Relaxed structures: MgHfBi2

In MgHfBi2, every Bi atom was replaced by P, As or Sb. Each began in the structure of MgHfBi2, and the atoms and the lattice relaxed within its symmetry.

MgHfSb2 (R-3m), held on the lattice of MgHfBi2, relaxed in LDA (VASP):
{"group": "R-3m", "cell": {"a": 4.093, "c": 21.422}, "sites": [["Hf", "3a", 0, 0, 0], ["Mg", "3b", 0, 0, 0.5], ["Sb", "6c", 0, 0, 0.2535]]}
